Relaxed structures: La4Ni8AgAuSb6

In La4Ni8AgAuSb6, every Au atom was replaced by Cu, Pd, Pt or Hg. Each began in the structure of La4Ni8AgAuSb6, and the atoms and the lattice relaxed within its symmetry.

La4Ni8CuAgSb6 (I-42m), relaxed in PBEsol (VASP):
{"group": "I-42m", "cell": {"a": 6.171, "c": 19.83}, "sites": [["Ag", "2a", 0, 0, 0], ["Cu", "2b", 0, 0, 0.5], ["La", "8i", 0.2484, 0.2484, 0.6275], ["Ni", "4d", 0, 0.5, 0.25], ["Ni", "4e", 0, 0, 0.2489], ["Ni", "8i", 0.2385, 0.2385, 0.4398], ["Sb", "4c", 0, 0.5, 0], ["Sb", "8i", 0.2495, 0.2495, 0.315]]}

La4Ni8AgPdSb6 (I-42m), relaxed in PBEsol (VASP):
{"group": "I-42m", "cell": {"a": 6.15, "c": 20.121}, "sites": [["Ag", "2a", 0, 0, 0], ["La", "8i", 0.247, 0.247, 0.6263], ["Ni", "4d", 0, 0.5, 0.25], ["Ni", "4e", 0, 0, 0.2511], ["Ni", "8i", 0.2467, 0.2467, 0.4365], ["Pd", "2b", 0, 0, 0.5], ["Sb", "4c", 0, 0.5, 0], ["Sb", "8i", 0.2475, 0.2475, 0.8141]]}

La4Ni8AgPtSb6 (I-42m), relaxed in PBEsol (VASP):
{"group": "I-42m", "cell": {"a": 6.158, "c": 20.089}, "sites": [["Ag", "2a", 0, 0, 0], ["La", "8i", 0.246, 0.246, 0.6263], ["Ni", "4d", 0, 0.5, 0.25], ["Ni", "4e", 0, 0, 0.2517], ["Ni", "8i", 0.2458, 0.2458, 0.4367], ["Pt", "2b", 0, 0, 0.5], ["Sb", "4c", 0, 0.5, 0], ["Sb", "8i", 0.2464, 0.2464, 0.8139]]}

La4Ni8AgHgSb6 (I-42m), relaxed in PBEsol (VASP):
{"group": "I-42m", "cell": {"a": 6.232, "c": 19.942}, "sites": [["Ag", "2a", 0, 0, 0], ["Hg", "2b", 0, 0, 0.5], ["La", "8i", 0.2488, 0.2488, 0.1304], ["Ni", "4d", 0, 0.5, 0.25], ["Ni", "4e", 0, 0, 0.2502], ["Ni", "8i", 0.248, 0.248, 0.9375], ["Sb", "4c", 0, 0.5, 0], ["Sb", "8i", 0.2496, 0.2496, 0.3139]]}
